TaW4Mo (P21/m)

The starting structure is a calculated one from the Alexandria database (agm005746473).

The geometry is from r2SCAN (our DFT code, 500 eV cutoff) under symmetry constraints. Single-point runs followed with the hybrid HSE06 (our DFT code). Values from PBEsol (our DFT code) and the machine-learned potential MACE-MPA-0 follow a separate relaxation.

Computing times, on virtual CPUs of a shared AMD EPYC server
Method | k-points | One run
r2SCAN (our DFT code) | 6×8×5 | 2.1 min on 1 CPU
r2SCAN (VASP) | 6×8×5 | not given
PBEsol (our DFT code) | 6×8×5 | 89 s on 1 CPU
MS-PBEl (VASP) | 6×8×5 | not given
r2SCAN+rVV10 (our DFT code) | 6×8×5 | 82 s on 1 CPU
HSE06 (our DFT code) | 6×8×5 | 70 s on 8 CPUs
MACE-MPA-0 | n/a | under 1 s on 1 CPU
One run is the wall time to compute the 12-atom cell from scratch, at fixed geometry with those k-points, plus any analysis of its bands, orbitals and charges, which differs between methods.

HSE06 tends to make a metal's bands too wide and its moments too large, so a GGA is often nearer to measurement. The density of states is a broadened average over interpolated bands, and can be 20% or more from the value at the Fermi level itself.

data_TaW4Mo
_symmetry_space_group_name_H-M 'P21/m'
_symmetry_Int_Tables_number 11
_cell_length_a 5.524
_cell_length_b 4.497
_cell_length_c 7.799
_cell_angle_alpha 90
_cell_angle_beta 90.02
_cell_angle_gamma 90
loop_
_atom_site_label
_atom_site_fract_x
_atom_site_fract_y
_atom_site_fract_z
Mo1 0.3333 0.25 0.9139
Ta1 0.1673 0.75 0.0825
W1 0.6647 0.25 0.5806
W2 0.5 0.25 0.2507
W3 0.1661 0.25 0.5836
W4 0.0019 0.25 0.2561

Property | r2SCAN | HSE06 | PBEsol | MACE-MPA-0
Formation energy (eV/atom) | −0.082 | n/a | −0.080 | −0.081
Volume per atom (Å³) | 16.15 | n/a | 15.89 | 16.32
Bulk modulus (GPa) | n/a | n/a | 297 | 342
Density of states within 0.4 eV of E_F (states/eV per atom) | 0.40 | 0.33 | 0.43 | n/a
Shear modulus (GPa) | n/a | n/a | 141 | 135
Debye temperature from elasticity (K) | n/a | n/a | 374 | 369
Highest phonon at Γ (cm⁻¹) | n/a | n/a | 253 | 242

It has no band gap in r2SCAN. It has none in HSE06 either.

At 0 K, PBEsol finds no imaginary vibration at the zone centre.